Relaxed structures: Fe2Co5Ni5

One point defect at a time was put into Fe2Co5Ni5: Ni-on-Co antisite (next to 5 Co, 2 Fe and 5 Ni); Fe-on-Ni antisite (next to 5 Co, 3 Fe and 4 Ni); H interstitial. The perfect cell has 36 atoms. Its lattice was held, and the atoms relaxed.

Fe2Co5Ni5 (C2/m), spin-polarized, relaxed in r2SCAN:
{"group": "C2/m", "cell": {"a": 10.183, "b": 3.584, "c": 7.882, "beta": 115.06}, "sites": [["Co", "2a", 0, 0, 0], ["Co", "4i", 0.1704, 0, 0.495], ["Co", "4i", 0.2457, 0, 0.2461], ["Fe", "4i", 0.0849, 0, 0.7492], ["Ni", "2d", 0, 0.5, 0.5], ["Ni", "4i", 0.0845, 0.5, 0.2497], ["Ni", "4i", 0.165, 0.5, 0.9987]]}

A neutral Ni-on-Co antisite (next to 5 Co, 2 Fe and 5 Ni) in Fe2Co5Ni5 (C2/m), 36-atom cell, spin-polarized, relaxed in r2SCAN:
36
Lattice="-5.0915 -5.3755 -0.0054 -5.0915 5.3755 -0.0054 3.3465 0 -7.1366" pbc="T T T"
Ni -3.433 -3.585 -7.131
Co -6.839 0 -7.137
Ni -3.433 3.585 -7.131
Fe -3.436 -1.779 -5.356
Co -0.071 -1.803 -5.392
Co -5.147 0 -5.357
Ni -1.709 0 -5.363
Fe -3.436 1.779 -5.356
Co -0.071 1.803 -5.392
Ni -1.725 -3.595 -5.349
Fe 1.63 0 -5.344
Ni -1.725 3.595 -5.349
Ni -3.432 -3.572 -3.573
Co -5.158 -1.763 -3.565
Co -1.653 -1.79 -3.602
Ni -6.833 0 -3.572
Ni -3.38 0 -3.564
Co -5.158 1.763 -3.565
Co -1.653 1.79 -3.602
Ni -3.432 3.572 -3.573
Co -0.072 0 -3.537
Ni -5.12 -3.57 -1.789
Co -6.782 -1.766 -1.787
Fe -3.379 -1.797 -1.792
Fe -8.508 0 -1.788
Ni -5.101 0 -1.807
Co -6.782 1.766 -1.787
Fe -3.379 1.797 -1.792
Ni -5.12 3.57 -1.789
Co -1.66 0 -1.747
Ni -3.402 -3.592 -0.008
Co -5.094 -1.8 -0.008
Ni -6.764 0 -0.013
Ni -3.414 0 -0.021
Co -5.094 1.8 -0.008
Ni -3.402 3.592 -0.008

A neutral Ni-on-Co antisite (next to 5 Co, 2 Fe and 5 Ni) in Fe2Co5Ni5 (C2/m), 36-atom cell, spin-polarized, relaxed in PBEsol:
36
Lattice="-5.1931 -5.2588 0.0069 -5.1931 5.2588 0.0069 3.4303 0 -6.9432" pbc="T T T"
Ni -0.041 -3.506 -6.936
Ni -0.044 0 -6.937
Co 3.428 0 -6.938
Ni -0.041 3.506 -6.936
Ni -1.752 -3.501 -5.206
Fe -3.492 -1.75 -5.204
Co -0.047 -1.754 -5.188
Co -5.227 0 -5.183
Ni -1.75 0 -5.201
Fe 1.697 0 -5.204
Fe -3.492 1.75 -5.204
Co -0.047 1.754 -5.188
Ni -1.752 3.501 -5.206
Ni -3.483 -3.498 -3.463
Co -5.231 -1.742 -3.481
Co -1.721 -1.75 -3.454
Ni -6.938 0 -3.451
Ni -3.473 0 -3.46
Co -0.038 0 -3.481
Co -5.231 1.742 -3.481
Co -1.721 1.75 -3.454
Ni -3.483 3.498 -3.463
Ni -5.204 -3.504 -1.726
Co -6.912 -1.753 -1.74
Fe -3.458 -1.754 -1.727
Fe -8.662 0 -1.717
Ni -5.199 0 -1.729
Co -1.712 0 -1.748
Co -6.912 1.753 -1.74
Fe -3.458 1.754 -1.727
Ni -5.204 3.504 -1.726
Ni -6.915 -3.504 0.007
Co -5.193 -1.755 0.008
Ni -6.911 0 0.005
Co -5.193 1.755 0.008
Ni -6.915 3.504 0.007

A neutral Fe-on-Ni antisite (next to 5 Co, 3 Fe and 4 Ni) in Fe2Co5Ni5 (C2/m), 36-atom cell, spin-polarized, relaxed in r2SCAN:
36
Lattice="-5.0915 -5.3755 -0.0054 -5.0915 5.3755 -0.0054 3.3465 0 -7.1366" pbc="T T T"
Ni -3.44 -3.578 -7.131
Ni -0.075 -3.588 -7.139
Co -1.755 -1.807 -7.138
Co -6.835 0 -7.143
Co -1.755 1.807 -7.138
Ni -3.44 3.578 -7.131
Ni -0.075 3.588 -7.139
Ni -1.725 -3.606 -5.352
Co -0.079 -1.808 -5.384
Co -5.141 0 -5.372
Ni -1.706 0 -5.354
Fe 1.62 0 -5.352
Co -0.079 1.808 -5.384
Ni -1.725 3.606 -5.352
Fe -3.43 -1.814 -5.332
Fe -3.43 1.814 -5.332
Ni -3.432 -3.584 -3.571
Co -5.145 -1.772 -3.563
Co -1.654 -1.818 -3.593
Co -6.771 0 -3.585
Ni -3.376 0 -3.587
Co -5.145 1.772 -3.563
Co -1.654 1.818 -3.593
Ni -3.432 3.584 -3.571
Co -0.085 0 -3.519
Ni -5.118 -3.567 -1.785
Co -6.766 -1.785 -1.78
Fe -3.39 -1.793 -1.787
Fe -8.527 0 -1.839
Ni -5.085 0 -1.83
Co -1.682 0 -1.755
Co -6.766 1.785 -1.78
Fe -3.39 1.793 -1.787
Ni -5.118 3.567 -1.785
Fe -6.759 0 -0.038
Ni -3.419 0 -0.015

A neutral Fe-on-Ni antisite (next to 5 Co, 3 Fe and 4 Ni) in Fe2Co5Ni5 (C2/m), 36-atom cell, spin-polarized, relaxed in PBEsol:
36
Lattice="-5.1931 -5.2588 0.0069 -5.1931 5.2588 0.0069 3.4303 0 -6.9432" pbc="T T T"
Co -1.769 -1.756 -6.927
Ni -0.047 0 -6.936
Co -1.769 1.756 -6.927
Ni -1.748 -3.51 -5.202
Fe -3.492 -1.771 -5.188
Co -0.052 -1.749 -5.186
Co -5.226 0 -5.189
Ni -1.757 0 -5.194
Fe 1.699 0 -5.212
Co -0.052 1.749 -5.186
Fe -3.492 1.771 -5.188
Ni -1.748 3.51 -5.202
Ni -3.475 -3.504 -3.463
Co -5.234 -1.754 -3.478
Co -1.721 -1.751 -3.455
Ni -3.471 0 -3.473
Co -0.03 0 -3.477
Co -5.234 1.754 -3.478
Co -1.721 1.751 -3.455
Ni -3.475 3.504 -3.463
Co -6.905 0 -3.441
Ni -5.207 -3.495 -1.725
Fe -3.461 -1.754 -1.727
Co -6.907 -1.737 -1.738
Fe -8.687 0 -1.745
Ni -5.189 0 -1.741
Co -1.715 0 -1.747
Co -6.907 1.737 -1.738
Fe -3.461 1.754 -1.727
Ni -5.207 3.495 -1.725
Ni -6.917 -3.502 0.009
Ni -3.477 -3.51 0.004
Fe -6.907 0 -0.015
Co 0 0 0
Ni -6.917 3.502 0.009
Ni -3.477 3.51 0.004

A neutral H interstitial in Fe2Co5Ni5 (C2/m), 36-atom cell, spin-polarized, relaxed in r2SCAN:
{"group": "C2/m", "cell": {"a": 10.183, "b": 10.751, "c": 7.882, "beta": 115.06}, "sites": [["Co", "2a", 0, 0, 0], ["Co", "4g", 0, 0.3335, 0], ["Co", "4i", 0.1746, 0, 0.4937], ["Co", "4i", 0.2463, 0, 0.2447], ["Co", "8j", 0.1698, 0.3328, 0.4949], ["Co", "8j", 0.2449, 0.3334, 0.2456], ["Fe", "4i", 0.0881, 0, 0.7573], ["Fe", "8j", 0.0849, 0.333, 0.7493], ["H", "2c", 0, 0, 0.5], ["Ni", "2d", 0, 0.5, 0.5], ["Ni", "4h", 0, 0.1671, 0.5], ["Ni", "4i", 0.0838, 0.5, 0.2495], ["Ni", "4i", 0.1642, 0.5, 0.998], ["Ni", "8j", 0.0846, 0.1667, 0.2487], ["Ni", "8j", 0.1652, 0.1669, 0.9985]]}

A neutral H interstitial in Fe2Co5Ni5 (C2/m), 36-atom cell, spin-polarized, relaxed in PBEsol:
{"group": "C2/m", "cell": {"a": 10.386, "b": 10.518, "c": 7.744, "beta": 116.37}, "sites": [["Co", "2a", 0, 0, 0], ["Co", "4g", 0, 0.3336, 0], ["Co", "4i", 0.1716, 0, 0.5011], ["Co", "4i", 0.2486, 0, 0.2512], ["Co", "8j", 0.1703, 0.3337, 0.5024], ["Co", "8j", 0.2481, 0.3334, 0.2516], ["Fe", "4i", 0.0875, 0, 0.7582], ["Fe", "8j", 0.0841, 0.3336, 0.7503], ["H", "2c", 0, 0, 0.5], ["Ni", "2d", 0, 0.5, 0.5], ["Ni", "4h", 0, 0.1694, 0.5], ["Ni", "4i", 0.0834, 0.5, 0.2499], ["Ni", "4i", 0.1651, 0.5, 0.9996], ["Ni", "8j", 0.0833, 0.1671, 0.2488], ["Ni", "8j", 0.166, 0.1671, 0.0007]]}
